Relaxed structures: TiNb2N3

In TiNb2N3, one N atom in 12 (next to 6 Nb) was replaced by C or P. All runs used one cell of 24 atoms, in which the atoms and the lattice relaxed.

TiNb2N3 (P-6m2), relaxed in r2SCAN+D3(BJ)-ATM+SOC (our DFT code):
{"group": "P-6m2", "cell": {"a": 2.929, "c": 8.408}, "sites": [["N", "1a", 0, 0, 0], ["N", "2g", 0, 0, 0.3385], ["Nb", "2i", "2/3", "1/3", 0.1712], ["Ti", "1f", "2/3", "1/3", 0.5]]}

TiNb2N3 (P-6m2), relaxed in HSE06 (our DFT code):
{"group": "P-6m2", "cell": {"a": 2.919, "c": 8.374}, "sites": [["N", "1a", 0, 0, 0], ["N", "2g", 0, 0, 0.3384], ["Nb", "2h", "1/3", "2/3", 0.171], ["Ti", "1d", "1/3", "2/3", 0.5]]}

TiNb2N3 (P-6m2), relaxed in HSEsol (our DFT code):
{"group": "P-6m2", "cell": {"a": 2.902, "c": 8.329}, "sites": [["N", "1a", 0, 0, 0], ["N", "2g", 0, 0, 0.3386], ["Nb", "2h", "1/3", "2/3", 0.1711], ["Ti", "1d", "1/3", "2/3", 0.5]]}

C substituting for N (next to 6 Nb) in TiNb2N3 (P-6m2), 1 in 12, relaxed in r2SCAN (our DFT code):
{"group": "P-6m2", "cell": {"a": 5.891, "c": 8.414}, "sites": [["C", "1a", 0, 0, 0], ["N", "2g", 0, 0, 0.3392], ["N", "3j", 0.0002, 0.5001, 0], ["N", "6n", 0.5009, 0.0017, 0.3394], ["Nb", "2i", "2/3", "1/3", 0.1711], ["Nb", "6n", 0.1665, 0.333, 0.1706], ["Ti", "1f", "2/3", "1/3", 0.5], ["Ti", "3k", 0.1668, 0.3335, 0.5]]}

C substituting for N (next to 6 Nb) in TiNb2N3 (P-6m2), 1 in 12, relaxed in PBEsol (Quantum ESPRESSO):
{"group": "P-6m2", "cell": {"a": 5.849, "c": 8.364}, "sites": [["C", "1a", 0, 0, 0], ["N", "2g", 0, 0, 0.3383], ["N", "3j", 0.0001, 0.5, 0], ["N", "6n", 0.5008, 0.0016, 0.3386], ["Nb", "2i", "2/3", "1/3", 0.1709], ["Nb", "6n", 0.1666, 0.3332, 0.1707], ["Ti", "1f", "2/3", "1/3", 0.5], ["Ti", "3k", 0.1666, 0.3332, 0.5]]}

C substituting for N (next to 6 Nb) in TiNb2N3 (P-6m2), 1 in 12, relaxed in r2SCAN+D3(BJ)-ATM+SOC (our DFT code):
{"group": "P-6m2", "cell": {"a": 5.877, "c": 8.399}, "sites": [["C", "1a", 0, 0, 0], ["N", "2g", 0, 0, 0.3393], ["N", "3j", 0.0002, 0.5001, 0], ["N", "6n", 0.5008, 0.0016, 0.3396], ["Nb", "2i", "2/3", "1/3", 0.171], ["Nb", "6n", 0.1665, 0.333, 0.1707], ["Ti", "1f", "2/3", "1/3", 0.5], ["Ti", "3k", 0.1668, 0.3336, 0.5]]}

C substituting for N (next to 6 Nb) in TiNb2N3 (P-6m2), 1 in 12, relaxed in HSE06 (our DFT code):
{"group": "P-6m2", "cell": {"a": 5.857, "c": 8.362}, "sites": [["C", "1a", 0, 0, 0], ["N", "2g", 0, 0, 0.3393], ["N", "3j", 0.0002, 0.5001, 0], ["N", "6n", 0.5009, 0.0017, 0.3396], ["Nb", "2i", "2/3", "1/3", 0.1711], ["Nb", "6n", 0.1665, 0.3329, 0.1707], ["Ti", "1f", "2/3", "1/3", 0.5], ["Ti", "3k", 0.1671, 0.3343, 0.5]]}

C substituting for N (next to 6 Nb) in TiNb2N3 (P-6m2), 1 in 12, relaxed in HSEsol (our DFT code):
{"group": "P-6m2", "cell": {"a": 5.824, "c": 8.316}, "sites": [["C", "1a", 0, 0, 0], ["N", "2g", 0, 0, 0.3395], ["N", "3j", 0.0002, 0.5001, 0], ["N", "6n", 0.5009, 0.0017, 0.3398], ["Nb", "2i", "2/3", "1/3", 0.1711], ["Nb", "6n", 0.1666, 0.3331, 0.1708], ["Ti", "1f", "2/3", "1/3", 0.5], ["Ti", "3k", 0.167, 0.334, 0.5]]}

P substituting for N (next to 6 Nb) in TiNb2N3 (P-6m2), 1 in 12, relaxed in r2SCAN (our DFT code):
{"group": "P-6m2", "cell": {"a": 5.958, "c": 8.548}, "sites": [["N", "2g", 0, 0, 0.3425], ["N", "3j", 0.0029, 0.5014, 0], ["N", "6n", 0.5025, 0.005, 0.3411], ["Nb", "2i", "2/3", "1/3", 0.1703], ["Nb", "6n", 0.1734, 0.3468, 0.1781], ["P", "1a", 0, 0, 0], ["Ti", "1f", "2/3", "1/3", 0.5], ["Ti", "3k", 0.163, 0.3261, 0.5]]}

P substituting for N (next to 6 Nb) in TiNb2N3 (P-6m2), 1 in 12, relaxed in PBEsol (Quantum ESPRESSO):
{"group": "P-6m2", "cell": {"a": 5.914, "c": 8.498}, "sites": [["N", "2g", 0, 0, 0.3413], ["N", "3j", 0.0025, 0.5013, 0], ["N", "6n", 0.5026, 0.0052, 0.3408], ["Nb", "2i", "2/3", "1/3", 0.1703], ["Nb", "6n", 0.1734, 0.3468, 0.1783], ["P", "1a", 0, 0, 0], ["Ti", "1f", "2/3", "1/3", 0.5], ["Ti", "3k", 0.1643, 0.3285, 0.5]]}

P substituting for N (next to 6 Nb) in TiNb2N3 (P-6m2), 1 in 12, relaxed in r2SCAN+D3(BJ)-ATM+SOC (our DFT code):
{"group": "P-6m2", "cell": {"a": 5.944, "c": 8.53}, "sites": [["N", "2g", 0, 0, 0.3425], ["N", "3j", 0.0026, 0.5013, 0], ["N", "6n", 0.5025, 0.0051, 0.3413], ["Nb", "2i", "2/3", "1/3", 0.1703], ["Nb", "6n", 0.1734, 0.3468, 0.1782], ["P", "1a", 0, 0, 0], ["Ti", "1f", "2/3", "1/3", 0.5], ["Ti", "3k", 0.1631, 0.3262, 0.5]]}

P substituting for N (next to 6 Nb) in TiNb2N3 (P-6m2), 1 in 12, relaxed in HSE06 (our DFT code):
{"group": "P-6m2", "cell": {"a": 5.924, "c": 8.497}, "sites": [["N", "2g", 0, 0, 0.3422], ["N", "3j", 0.0032, 0.5016, 0], ["N", "6n", 0.5028, 0.0055, 0.3409], ["Nb", "2i", "2/3", "1/3", 0.1701], ["Nb", "6n", 0.1735, 0.3471, 0.1781], ["P", "1a", 0, 0, 0], ["Ti", "1f", "2/3", "1/3", 0.5], ["Ti", "3k", 0.1614, 0.3229, 0.5]]}

P substituting for N (next to 6 Nb) in TiNb2N3 (P-6m2), 1 in 12, relaxed in HSEsol (our DFT code):
{"group": "P-6m2", "cell": {"a": 5.888, "c": 8.453}, "sites": [["N", "2g", 0, 0, 0.3422], ["N", "3j", 0.0031, 0.5015, 0], ["N", "6n", 0.5027, 0.0055, 0.3412], ["Nb", "2i", "2/3", "1/3", 0.1703], ["Nb", "6n", 0.1735, 0.3469, 0.1783], ["P", "1a", 0, 0, 0], ["Ti", "1f", "2/3", "1/3", 0.5], ["Ti", "3k", 0.1624, 0.3248, 0.5]]}
